Relaxed structures: GaNbO4

In GaNbO4, one Ga atom in 6 was replaced by Al, Sn or Pb. All runs used one cell of 36 atoms, in which the atoms and the lattice relaxed.

GaNbO4 (C2/m), relaxed in r2SCAN0:
{"group": "C2/m", "cell": {"a": 12.39, "b": 3.773, "c": 6.57, "beta": 107.84}, "sites": [["Ga", "4i", 0.1977, 0, 0.3158], ["Nb", "4i", 0.1037, 0, 0.732], ["O", "4i", 0.0543, 0, 0.3651], ["O", "4i", 0.1377, 0.5, 0.7019], ["O", "4i", 0.1382, 0, 0.0155], ["O", "4i", 0.2412, 0.5, 0.3545]]}

Sn substituting for Ga in GaNbO4 (C2/m), 1 in 6, spin-polarized, relaxed in r2SCAN:
36
Lattice="-2.0419 -3.8141 6.3582 4.2493 1.9087 6.3379 -6.2902 5.7217 0.0219" pbc="T T T"
O -2.413 1.91 1.943
Sn -4.475 5.719 1.977
O -4.017 3.752 2.288
O -0.113 0.096 2.412
O -1.979 3.792 4.036
O -1.995 -0.015 4.101
O -4.34 1.856 4.109
O -4.326 5.73 4.113
Ga -3.885 -0.036 4.408
Ga -3.878 3.759 4.372
Nb -6.482 1.88 4.536
O 0.33 1.899 4.496
O -5.967 3.807 4.466
Nb -0.208 -0.014 4.649
Nb -0.201 3.79 4.67
O 2.582 1.93 6.245
O -3.717 3.792 6.232
O -3.758 -0.068 6.288
O -6.707 1.889 6.366
O -0.286 -0.006 6.465
O -0.364 3.782 6.462
Nb 2.322 1.876 8.026
Nb -3.897 3.829 8.022
Nb -3.892 -0.062 8.087
O -4.422 1.845 8.236
O 2.162 -0.008 8.286
Ga -0.266 0.008 8.353
Ga -0.212 3.753 8.357
O 0.3 -1.837 8.547
O 0.278 1.841 8.595
O -2.114 -0.043 8.689
O -2.074 3.723 8.732
O -4.036 3.776 10.346
O -0.099 -0.02 10.434
Ga 0.385 -1.888 10.743
O -1.726 1.863 10.837

Sn substituting for Ga in GaNbO4 (C2/m), 1 in 6, spin-polarized, relaxed in PBEsol:
36
Lattice="-2.0401 -3.813 6.3485 4.2576 1.9085 6.3323 -6.2964 5.72 0.018" pbc="T T T"
O -2.4 1.903 1.938
Sn -4.482 5.714 1.968
O -4 3.747 2.28
O -0.123 0.076 2.414
O -1.971 3.792 4.019
O -1.992 -0.015 4.079
O -4.35 1.86 4.097
O -4.336 5.723 4.113
Ga -3.883 -0.033 4.407
Ga -3.872 3.758 4.372
Nb -6.48 1.882 4.522
O 0.336 1.896 4.482
O -5.972 3.804 4.462
Nb -0.201 -0.016 4.634
Nb -0.186 3.79 4.65
O -3.718 3.791 6.236
O -3.757 -0.06 6.288
O -6.726 1.878 6.348
O 2.587 1.925 6.252
O -0.361 3.784 6.445
O -0.295 -0.003 6.451
Nb 2.327 1.879 8.033
Nb -3.897 3.824 8.028
Nb -3.89 -0.06 8.09
O -4.414 1.857 8.223
Ga -0.254 0.01 8.335
O 2.139 -0.012 8.273
Ga -0.208 3.753 8.337
O 0.314 -1.84 8.538
O 0.288 1.848 8.582
O -2.109 -0.042 8.684
O -2.083 3.738 8.711
O -4.029 3.775 10.321
O -0.096 -0.02 10.421
Ga 0.395 -1.889 10.735
O -1.718 1.866 10.809

Sn substituting for Ga in GaNbO4 (C2/m), 1 in 6, spin-polarized, relaxed in r2SCAN+rVV10:
36
Lattice="-2.0396 -3.806 6.3468 4.2355 1.9049 6.3238 -6.2742 5.7099 0.0248" pbc="T T T"
O -2.407 1.905 1.945
Sn -4.467 5.707 1.975
O -4.012 3.743 2.281
O -0.115 0.099 2.411
O -1.976 3.786 4.025
O -1.994 -0.012 4.089
O -4.328 1.855 4.106
O -4.314 5.715 4.11
Ga -3.877 -0.034 4.399
Ga -3.869 3.752 4.364
Nb -6.467 1.877 4.529
O 0.331 1.894 4.486
O -5.956 3.799 4.457
Nb -0.209 -0.013 4.641
Nb -0.2 3.782 4.659
O 2.577 1.925 6.231
O -3.707 3.786 6.218
O -3.747 -0.068 6.275
O -6.701 1.886 6.358
O -0.289 -0.006 6.456
O -0.367 3.773 6.451
Nb 2.31 1.874 8.01
Nb -3.893 3.82 8.007
Nb -3.886 -0.062 8.074
O -4.415 1.842 8.224
Ga -0.267 0.008 8.339
O 2.151 -0.009 8.278
Ga -0.216 3.746 8.341
O 0.291 -1.834 8.53
O 0.268 1.839 8.579
O -2.11 -0.043 8.679
O -2.072 3.713 8.715
O -4.032 3.763 10.322
O -0.099 -0.02 10.416
Ga 0.381 -1.885 10.722
O -1.723 1.86 10.815

Sn substituting for Ga in GaNbO4 (C2/m), 1 in 6, spin-polarized, relaxed in HSE06:
36
Lattice="-2.0167 -3.8149 6.3399 4.2521 1.9024 6.3334 -6.2788 5.7283 0.0038" pbc="T T T"
O -2.33 1.884 1.9
Sn -4.42 5.682 1.943
O -0.099 -0.018 2.341
O -3.957 3.722 2.261
O -1.939 3.767 4.014
O -1.956 0.011 4.068
O -4.329 1.881 4.134
O -4.329 5.702 4.076
Ga -3.86 -0.005 4.381
Ga -3.842 3.752 4.365
O 0.341 1.878 4.457
O -5.976 3.818 4.468
Nb -0.172 3.793 4.639
Nb -0.192 -0.025 4.662
O -3.697 3.848 6.214
O -3.695 -0.072 6.267
O -6.649 1.88 6.322
O 2.55 1.894 6.259
O -0.31 0.006 6.439
O -0.328 3.77 6.418
Nb -3.805 -0.068 8.05
Nb 2.371 1.891 8.039
Nb -3.921 3.83 7.987
O -4.347 1.802 8.214
Ga -0.154 0.025 8.345
O 1.893 0.064 8.275
Ga -0.227 3.76 8.321
O 0.297 -1.891 8.541
O 0.289 1.916 8.608
O -2.043 -0.038 8.653
O -2.049 3.793 8.752
O -4.02 3.791 10.325
O -0.081 -0.014 10.43
Ga 0.389 -1.902 10.721
O -1.717 1.868 10.806
Nb -2.217 3.793 10.824

Sn substituting for Ga in GaNbO4 (C2/m), 1 in 6, spin-polarized, relaxed in r2SCAN0:
36
Lattice="-2.0059 -3.8028 6.3064 4.22 1.8953 6.2963 -6.2386 5.7119 0.007" pbc="T T T"
O -2.33 1.879 1.897
Sn -4.392 5.668 1.94
O -0.099 -0.015 2.329
O -3.943 3.716 2.252
O -1.952 0.011 4.047
O -1.934 3.756 3.99
O -4.293 1.876 4.113
O -4.297 5.688 4.056
Ga -3.823 3.742 4.334
Ga -3.841 -0.004 4.354
O 0.336 1.871 4.429
O -5.933 3.806 4.439
Nb -0.191 -0.025 4.641
Nb -0.171 3.779 4.617
O -3.681 -0.075 6.226
O 2.522 1.888 6.214
O -3.681 3.842 6.168
O -6.603 1.878 6.297
O -0.303 0.002 6.415
O -0.321 3.758 6.392
Nb -3.901 3.821 7.938
Nb -3.787 -0.066 8.006
Nb 2.344 1.884 7.991
O 1.871 0.066 8.236
O -4.321 1.795 8.175
Ga -0.155 0.022 8.308
Ga -0.22 3.748 8.281
O 0.277 -1.885 8.503
O -2.029 -0.041 8.61
O 0.272 1.906 8.564
O -2.029 3.778 8.7
O -4.003 3.78 10.267
O -0.079 -0.016 10.375
Ga 0.38 -1.896 10.654
O -1.706 1.863 10.745
Nb -2.204 3.781 10.765

Pb substituting for Ga in GaNbO4 (C2/m), 1 in 6, spin-polarized, relaxed in r2SCAN:
36
Lattice="-2.065 -3.771 6.4317 4.3346 1.9109 6.4371 -6.4112 5.6946 0.0287" pbc="T T T"
Pb -4.674 5.766 1.915
O -2.457 1.876 1.994
O -3.967 3.725 2.411
O -0.319 0.17 2.546
O -4.396 1.837 4.138
O -2.016 3.883 4.159
O -2.101 -0.157 4.272
O -4.475 5.817 4.341
Ga -3.947 3.834 4.44
Ga -3.975 -0.073 4.519
O -6.015 3.806 4.485
O 0.051 1.879 4.658
Nb -0.295 -0.012 4.779
Nb -0.236 3.768 4.779
O -6.984 1.777 6.215
O 2.715 2.029 6.349
O -3.81 3.741 6.318
O -3.898 -0.05 6.428
O -0.375 -0.075 6.585
O -0.292 3.868 6.581
Nb 2.375 1.898 8.121
Nb -3.851 3.816 8.121
Nb -3.947 -0.004 8.23
O 2.261 0.015 8.242
O -4.289 1.904 8.347
Ga -0.319 0.021 8.483
Ga -0.125 3.755 8.494
O 0.489 -1.679 8.69
O 0.327 1.799 8.687
O -2.039 3.77 8.72
O -2.16 -0.103 8.832
O -4.011 3.813 10.372
O -0.151 -0.075 10.635
Ga 0.574 -1.855 10.894
O -1.686 1.868 10.869
Nb -2.193 3.792 10.941

Pb substituting for Ga in GaNbO4 (C2/m), 1 in 6, spin-polarized, relaxed in PBEsol:
36
Lattice="-2.0559 -3.7765 6.4054 4.3535 1.9086 6.4199 -6.4194 5.696 0.0129" pbc="T T T"
Pb -4.656 5.756 1.886
O -2.439 1.873 1.986
O -3.953 3.715 2.384
O -0.293 0.155 2.53
O -4.404 1.84 4.117
O -2.004 3.88 4.127
O -2.085 -0.147 4.215
O -4.489 5.808 4.313
Ga -3.944 3.826 4.417
Ga -3.966 -0.071 4.491
O -6.019 3.803 4.45
O 0.073 1.878 4.626
Nb -0.275 -0.014 4.741
Nb -0.219 3.766 4.742
O -7.04 1.818 6.172
O 2.717 2.012 6.343
O -3.802 3.745 6.292
O -3.869 -0.058 6.401
O -0.373 -0.073 6.548
O -0.281 3.855 6.546
Nb 2.401 1.891 8.122
Nb -3.846 3.811 8.097
Nb -3.929 -0.013 8.204
O 2.263 0.007 8.228
O -4.277 1.896 8.301
Ga -0.295 0.017 8.445
Ga -0.11 3.747 8.454
O 0.505 -1.69 8.662
O 0.348 1.801 8.668
O -2.032 3.771 8.685
O -2.141 -0.097 8.809
O -4.002 3.796 10.316
O -0.136 -0.076 10.597
O -1.67 1.872 10.844
Ga 0.583 -1.865 10.86
Nb -2.181 3.79 10.888

Pb substituting for Ga in GaNbO4 (C2/m), 1 in 6, spin-polarized, relaxed in r2SCAN+rVV10:
36
Lattice="-2.0462 -3.744 6.3835 4.3197 1.9341 6.4183 -6.3779 5.6915 0.0424" pbc="T T T"
Pb -4.642 5.769 1.878
O -2.41 1.894 1.996
O -3.948 3.741 2.403
O -0.296 0.095 2.529
O -4.376 1.87 4.133
O -1.99 3.862 4.145
O -2.072 -0.095 4.242
O -4.442 5.779 4.327
Ga -3.919 3.835 4.435
Ga -3.942 -0.034 4.481
O 0.16 1.894 4.6
O -6.015 3.796 4.558
Nb -0.204 3.785 4.75
Nb -0.265 0.007 4.76
O -6.997 1.591 6.184
O 2.697 2.05 6.32
O -3.779 3.776 6.31
O -3.878 0.004 6.385
O -0.354 -0.013 6.565
O -0.263 3.882 6.552
Nb 2.37 1.944 8.094
Nb -3.835 3.867 8.11
Nb -3.902 0.043 8.187
O 2.15 0.061 8.21
O -4.241 1.952 8.331
Ga -0.264 0.079 8.457
Ga -0.117 3.81 8.462
O 0.461 -1.66 8.674
O 0.325 1.882 8.658
O -2.025 3.859 8.697
O -2.117 -0.059 8.775
O -4.001 3.866 10.337
O -0.104 -0.006 10.571
Ga 0.532 -1.83 10.819
O -1.663 1.899 10.761
Nb -2.192 3.816 10.913

Pb substituting for Ga in GaNbO4 (C2/m), 1 in 6, spin-polarized, relaxed in HSE06:
36
Lattice="-2.0626 -3.7674 6.43 4.3309 1.8985 6.4296 -6.4003 5.6733 0.0204" pbc="T T T"
Pb -4.663 5.744 1.911
O -2.454 1.862 1.982
O -3.953 3.712 2.401
O -0.317 0.167 2.539
O -4.397 1.818 4.126
O -2.009 3.873 4.149
O -2.098 -0.17 4.263
O -4.477 5.808 4.324
Ga -3.94 3.82 4.436
Ga -3.971 -0.087 4.53
O -5.997 3.792 4.457
O 0.013 1.867 4.655
Nb -0.303 -0.018 4.764
Nb -0.24 3.747 4.773
O -6.932 1.827 6.203
O -3.796 3.721 6.316
O -3.881 -0.063 6.44
O 2.717 2.005 6.36
O -0.385 -0.091 6.557
O -0.3 3.843 6.561
Nb 2.379 1.875 8.119
Nb -3.842 3.788 8.107
Nb -3.944 -0.018 8.227
O 2.284 0.001 8.234
O -4.285 1.884 8.329
Ga -0.328 0.002 8.455
Ga -0.124 3.726 8.477
O 0.499 -1.683 8.666
O 0.339 1.767 8.668
O -2.038 3.734 8.709
O -2.164 -0.111 8.825
O -3.994 3.784 10.363
O -0.167 -0.1 10.639
Ga 0.588 -1.859 10.903
O -1.686 1.851 10.879
Nb -2.181 3.769 10.923

Pb substituting for Ga in GaNbO4 (C2/m), 1 in 6, spin-polarized, relaxed in r2SCAN0:
36
Lattice="-2.0516 -3.7413 6.3765 4.2937 1.9092 6.3856 -6.3515 5.6572 0.0386" pbc="T T T"
Pb -4.636 5.732 1.899
O -2.425 1.871 1.982
O -3.935 3.715 2.395
O -0.315 0.129 2.523
O -4.361 1.837 4.108
O -1.993 3.853 4.127
O -2.081 -0.133 4.238
O -4.433 5.771 4.309
Ga -3.911 3.815 4.415
Ga -3.941 -0.063 4.484
O -5.973 3.781 4.482
O 0.078 1.873 4.603
Nb -0.287 -0.004 4.743
Nb -0.221 3.752 4.737
O -6.889 1.7 6.172
O 2.675 2.016 6.305
O -3.78 3.733 6.283
O -3.873 -0.033 6.382
O -0.365 -0.054 6.532
O -0.28 3.848 6.522
Nb 2.342 1.901 8.063
Nb -3.832 3.809 8.068
Nb -3.916 0.011 8.167
O 2.185 0.029 8.183
O -4.256 1.909 8.29
Ga -0.304 0.036 8.419
Ga -0.13 3.756 8.426
O 0.463 -1.671 8.628
O 0.314 1.816 8.622
O -2.03 3.78 8.656
O -2.14 -0.086 8.755
O -3.983 3.805 10.307
O -0.144 -0.058 10.548
Ga 0.549 -1.839 10.805
O -1.672 1.864 10.759
Nb -2.175 3.779 10.859
